Relaxed structures: ZrSi

Films of ZrSi with (010) faces were cut to different thicknesses. Each has the bulk's composition, and bare surfaces. The in-plane lattice was held at the bulk's, and all atoms relaxed.

The (010) surface of ZrSi (Pnma), 3.8 Å film, relaxed in PBEsol (VASP):
8
Lattice="5.2796 0 0 0 6.9489 0 0 0 14.8868" pbc="T T F"
Si 3.193 0.261 6.415
Si 4.726 3.735 6.415
Zr 0.596 1.227 6.634
Zr 2.044 4.701 6.634
Zr 3.236 2.247 8.253
Zr 4.684 5.722 8.253
Si 0.553 3.214 8.471
Si 2.087 6.688 8.471

The (010) surface of ZrSi (Pnma), 5.7 Å film, relaxed in PBEsol (VASP):
12
Lattice="5.2796 0 0 0 6.9489 0 0 0 16.7736" pbc="T T F"
Si 3.187 0.278 6.426
Si 4.732 3.752 6.426
Zr 0.575 1.227 6.637
Zr 2.065 4.702 6.637
Zr 3.275 2.257 8.387
Si 0.729 3.202 8.387
Zr 4.645 5.731 8.387
Si 1.911 6.676 8.387
Zr 0.575 1.227 10.136
Zr 2.065 4.702 10.136
Si 3.187 0.278 10.347
Si 4.732 3.752 10.347

The (010) surface of ZrSi (Pnma), 7.5 Å film, relaxed in PBEsol (VASP):
16
Lattice="5.2796 0 0 0 6.9489 0 0 0 18.6603" pbc="T T F"
Si 3.183 0.241 6.448
Si 4.736 3.715 6.448
Zr 0.59 1.198 6.648
Zr 2.05 4.673 6.648
Zr 3.289 2.236 8.345
Zr 4.631 5.71 8.345
Si 0.727 3.177 8.402
Si 1.913 6.651 8.402
Si 3.367 0.297 10.258
Zr 0.649 1.239 10.315
Si 4.552 3.772 10.258
Zr 1.991 4.713 10.315
Zr 3.23 2.276 12.012
Zr 4.69 5.75 12.012
Si 0.543 3.234 12.213
Si 2.096 6.708 12.213
